Relaxed structures: CsPbBr3

In CsPbBr3, every Pb atom was replaced by Ge, Cd or Sn. Each began in the structure of CsPbBr3, and the atoms and the lattice relaxed within its symmetry.

CsPbBr3 (Pm-3m), unstable to distortion according to a learned potential, relaxed in PBEsol+D3 (GPAW):
{"group": "Pm-3m", "cell": {"a": 5.808}, "sites": [["Br", "3c", 0, 0.5, 0.5], ["Cs", "1a", 0, 0, 0], ["Pb", "1b", 0.5, 0.5, 0.5]]}

CsGeBr3 (Pm-3m), unstable to distortion according to a learned potential, relaxed in PBEsol+D3 (GPAW):
{"group": "Pm-3m", "cell": {"a": 5.443}, "sites": [["Br", "3c", 0, 0.5, 0.5], ["Cs", "1a", 0, 0, 0], ["Ge", "1b", 0.5, 0.5, 0.5]]}

CsCdBr3 (Pm-3m), relaxed in PBEsol+D3 (GPAW):
{"group": "Pm-3m", "cell": {"a": 5.451}, "sites": [["Br", "3c", 0, 0.5, 0.5], ["Cd", "1b", 0.5, 0.5, 0.5], ["Cs", "1a", 0, 0, 0]]}

CsCdBr3 (Pm-3m), relaxed in LDA (CP2K):
{"group": "Pm-3m", "cell": {"a": 5.426}, "sites": [["Br", "3c", 0, 0.5, 0.5], ["Cd", "1b", 0.5, 0.5, 0.5], ["Cs", "1a", 0, 0, 0]]}

CsSnBr3 (Pm-3m), unstable to distortion according to a learned potential, relaxed in PBEsol+D3 (GPAW):
{"group": "Pm-3m", "cell": {"a": 5.707}, "sites": [["Br", "3c", 0, 0.5, 0.5], ["Cs", "1a", 0, 0, 0], ["Sn", "1b", 0.5, 0.5, 0.5]]}

CsSnBr3 (Pm-3m), unstable to distortion according to a learned potential, relaxed in LDA (CP2K):
{"group": "Pm-3m", "cell": {"a": 5.683}, "sites": [["Br", "3c", 0, 0.5, 0.5], ["Cs", "1a", 0, 0, 0], ["Sn", "1b", 0.5, 0.5, 0.5]]}

CsCdBr3 (Pm-3m), held on the lattice of CsPbBr3, relaxed in r2SCAN (VASP):
{"group": "Pm-3m", "cell": {"a": 5.934}, "sites": [["Br", "3c", 0, 0.5, 0.5], ["Cd", "1b", 0.5, 0.5, 0.5], ["Cs", "1a", 0, 0, 0]]}

CsCdBr3 (Pm-3m), held on the lattice of CsPbBr3, relaxed in PBEsol (VASP):
{"group": "Pm-3m", "cell": {"a": 5.866}, "sites": [["Br", "3c", 0, 0.5, 0.5], ["Cd", "1b", 0.5, 0.5, 0.5], ["Cs", "1a", 0, 0, 0]]}

CsCdBr3 (Pm-3m), held on the lattice of CsPbBr3, relaxed in PBEsol+D3 (GPAW):
{"group": "Pm-3m", "cell": {"a": 5.808}, "sites": [["Br", "3c", 0, 0.5, 0.5], ["Cd", "1b", 0.5, 0.5, 0.5], ["Cs", "1a", 0, 0, 0]]}

CsCdBr3 (Pm-3m), held on the lattice of CsPbBr3, relaxed in LDA (CP2K):
{"group": "Pm-3m", "cell": {"a": 5.755}, "sites": [["Br", "3c", 0, 0.5, 0.5], ["Cd", "1b", 0.5, 0.5, 0.5], ["Cs", "1a", 0, 0, 0]]}
